Relaxed structures: VI2

A uniaxial stress strained VI2 along [1-100]. Positive strain is tensile. The atoms and the rest of the lattice relaxed, so that the only stress is the imposed one.

VI2 (P-3m1), spin-polarized, relaxed in HSE06+D3 (VASP):
{"group": "P-3m1", "cell": {"a": 4.101, "c": 6.873}, "sites": [["I", "2d", "1/3", "2/3", 0.7687], ["V", "1a", 0, 0, 0]]}

VI2 (P-3m1), spin-polarized, relaxed in LDA (GPAW):
{"group": "P-3m1", "cell": {"a": 3.994, "c": 6.364}, "sites": [["I", "2d", "1/3", "2/3", 0.7605], ["V", "1a", 0, 0, 0]]}

VI2 (P-3m1), -3% uniaxial strain along [1-100], spin-polarized, relaxed in HSE06+D3 (VASP):
{"group": "C2/m", "cell": {"a": 6.893, "b": 4.131, "c": 6.931, "beta": 91.39}, "sites": [["I", "4i", 0.1688, 0.5, 0.2321], ["V", "2a", 0, 0, 0]]}

VI2 (P-3m1), -3% uniaxial strain along [1-100], spin-polarized, relaxed in rVV10 (our DFT code):
{"group": "C2/m", "cell": {"a": 6.933, "b": 4.161, "c": 6.633, "beta": 91.08}, "sites": [["I", "4i", 0.1673, 0.5, 0.2431], ["V", "2a", 0, 0, 0]]}

VI2 (P-3m1), -3% uniaxial strain along [1-100], spin-polarized, relaxed in r2SCAN+D3(BJ) (our DFT code):
{"group": "C2/m", "cell": {"a": 6.862, "b": 4.116, "c": 6.762, "beta": 91.13}, "sites": [["I", "4i", 0.1676, 0.5, 0.2385], ["V", "2a", 0, 0, 0]]}

VI2 (P-3m1), -3% uniaxial strain along [1-100], spin-polarized, relaxed in r2SCAN+rVV10 (our DFT code):
{"group": "C2/m", "cell": {"a": 6.858, "b": 4.116, "c": 6.751, "beta": 91.18}, "sites": [["I", "4i", 0.1677, 0.5, 0.239], ["V", "2a", 0, 0, 0]]}

VI2 (P-3m1), -3% uniaxial strain along [1-100], spin-polarized, relaxed in LDA (CP2K):
{"group": "C2/m", "cell": {"a": 6.741, "b": 4.045, "c": 6.49, "beta": 91.15}, "sites": [["I", "4i", 0.1673, 0.5, 0.2401], ["V", "2a", 0, 0, 0]]}

VI2 (P-3m1), -1.5% uniaxial strain along [1-100], spin-polarized, relaxed in HSE06+D3 (VASP):
{"group": "C2/m", "cell": {"a": 6.999, "b": 4.114, "c": 6.897, "beta": 90.49}, "sites": [["I", "4i", 0.167, 0.5, 0.2318], ["V", "2a", 0, 0, 0]]}

VI2 (P-3m1), -1.5% uniaxial strain along [1-100], spin-polarized, relaxed in rVV10 (our DFT code):
{"group": "C2/m", "cell": {"a": 7.04, "b": 4.143, "c": 6.601, "beta": 90.49}, "sites": [["I", "4i", 0.1669, 0.5, 0.2427], ["V", "2a", 0, 0, 0]]}

VI2 (P-3m1), -1.5% uniaxial strain along [1-100], spin-polarized, relaxed in r2SCAN+D3(BJ) (our DFT code):
{"group": "C2/m", "cell": {"a": 6.968, "b": 4.099, "c": 6.735, "beta": 90.48}, "sites": [["I", "4i", 0.1669, 0.5, 0.238], ["V", "2a", 0, 0, 0]]}

VI2 (P-3m1), -1.5% uniaxial strain along [1-100], spin-polarized, relaxed in r2SCAN+rVV10 (our DFT code):
{"group": "C2/m", "cell": {"a": 6.964, "b": 4.098, "c": 6.724, "beta": 90.5}, "sites": [["I", "4i", 0.1669, 0.5, 0.2385], ["V", "2a", 0, 0, 0]]}

VI2 (P-3m1), -1.5% uniaxial strain along [1-100], spin-polarized, relaxed in LDA (CP2K):
{"group": "C2/m", "cell": {"a": 6.845, "b": 4.028, "c": 6.458, "beta": 90.51}, "sites": [["I", "4i", 0.1668, 0.5, 0.2397], ["V", "2a", 0, 0, 0]]}

VI2 (P-3m1), +1.5% uniaxial strain along [1-100], spin-polarized, relaxed in HSE06+D3 (VASP):
{"group": "C2/m", "cell": {"a": 7.212, "b": 4.087, "c": 6.842, "beta": 90.39}, "sites": [["I", "4i", 0.1666, 0.5, 0.7691], ["V", "2a", 0, 0, 0]]}

VI2 (P-3m1), +1.5% uniaxial strain along [1-100], spin-polarized, relaxed in rVV10 (our DFT code):
{"group": "C2/m", "cell": {"a": 7.254, "b": 4.111, "c": 6.537, "beta": 90.42}, "sites": [["I", "4i", 0.1666, 0.5, 0.7579], ["V", "2a", 0, 0, 0]]}

VI2 (P-3m1), +1.5% uniaxial strain along [1-100], spin-polarized, relaxed in r2SCAN+D3(BJ) (our DFT code):
{"group": "C2/m", "cell": {"a": 7.18, "b": 4.07, "c": 6.68, "beta": 90.4}, "sites": [["I", "4i", 0.1666, 0.5, 0.7628], ["V", "2a", 0, 0, 0]]}

VI2 (P-3m1), +1.5% uniaxial strain along [1-100], spin-polarized, relaxed in r2SCAN+rVV10 (our DFT code):
{"group": "C2/m", "cell": {"a": 7.176, "b": 4.068, "c": 6.668, "beta": 90.39}, "sites": [["I", "4i", 0.1666, 0.5, 0.7623], ["V", "2a", 0, 0, 0]]}

VI2 (P-3m1), +1.5% uniaxial strain along [1-100], spin-polarized, relaxed in LDA (CP2K):
{"group": "C2/m", "cell": {"a": 7.053, "b": 3.998, "c": 6.391, "beta": 90.42}, "sites": [["I", "4i", 0.1667, 0.5, 0.761], ["V", "2a", 0, 0, 0]]}

VI2 (P-3m1), +3% uniaxial strain along [1-100], spin-polarized, relaxed in HSE06+D3 (VASP):
{"group": "C2/m", "cell": {"a": 7.319, "b": 4.076, "c": 6.812, "beta": 90.67}, "sites": [["I", "4i", 0.1667, 0.5, 0.7695], ["V", "2a", 0, 0, 0]]}

VI2 (P-3m1), +3% uniaxial strain along [1-100], spin-polarized, relaxed in rVV10 (our DFT code):
{"group": "C2/m", "cell": {"a": 7.361, "b": 4.098, "c": 6.505, "beta": 90.76}, "sites": [["I", "4i", 0.1665, 0.5, 0.7582], ["V", "2a", 0, 0, 0]]}

VI2 (P-3m1), +3% uniaxial strain along [1-100], spin-polarized, relaxed in r2SCAN+D3(BJ) (our DFT code):
{"group": "C2/m", "cell": {"a": 7.286, "b": 4.058, "c": 6.653, "beta": 90.7}, "sites": [["I", "4i", 0.1667, 0.5, 0.7632], ["V", "2a", 0, 0, 0]]}

VI2 (P-3m1), +3% uniaxial strain along [1-100], spin-polarized, relaxed in LDA (GPAW):
{"group": "C2/m", "cell": {"a": 7.125, "b": 3.965, "c": 6.298, "beta": 90.7}, "sites": [["I", "4i", 0.1672, 0.5, 0.7611], ["V", "2a", 0, 0, 0]]}

VI2 (P-3m1), +3% uniaxial strain along [1-100], spin-polarized, relaxed in r2SCAN+rVV10 (our DFT code):
{"group": "C2/m", "cell": {"a": 7.282, "b": 4.056, "c": 6.639, "beta": 90.71}, "sites": [["I", "4i", 0.1667, 0.5, 0.7626], ["V", "2a", 0, 0, 0]]}

VI2 (P-3m1), +3% uniaxial strain along [1-100], other dimensions held, spin-polarized, relaxed in HSE06+D3 (VASP):
{"group": "C2/m", "cell": {"a": 7.319, "b": 4.102, "c": 6.877, "beta": 90.0}, "sites": [["I", "4i", 0.1686, 0.5, 0.228], ["V", "2a", 0, 0, 0]]}

VI2 (P-3m1), +3% uniaxial strain along [1-100], other dimensions held, spin-polarized, relaxed in rVV10 (our DFT code):
{"group": "C2/m", "cell": {"a": 7.362, "b": 4.126, "c": 6.568, "beta": 90.0}, "sites": [["I", "4i", 0.1684, 0.5, 0.2395], ["V", "2a", 0, 0, 0]]}

VI2 (P-3m1), +3% uniaxial strain along [1-100], other dimensions held, spin-polarized, relaxed in r2SCAN+D3(BJ) (our DFT code):
{"group": "C2/m", "cell": {"a": 7.286, "b": 4.084, "c": 6.708, "beta": 90.0}, "sites": [["I", "4i", 0.1686, 0.5, 0.2346], ["V", "2a", 0, 0, 0]]}

VI2 (P-3m1), +3% uniaxial strain along [1-100], other dimensions held, spin-polarized, relaxed in r2SCAN+rVV10 (our DFT code):
{"group": "C2/m", "cell": {"a": 7.282, "b": 4.082, "c": 6.696, "beta": 90.0}, "sites": [["I", "4i", 0.1686, 0.5, 0.2352], ["V", "2a", 0, 0, 0]]}

VI2 (P-3m1), +3% uniaxial strain along [1-100], other dimensions held, spin-polarized, relaxed in LDA (CP2K):
{"group": "C2/m", "cell": {"a": 7.158, "b": 4.012, "c": 6.425, "beta": 90.0}, "sites": [["I", "4i", 0.1688, 0.5, 0.236], ["V", "2a", 0, 0, 0]]}
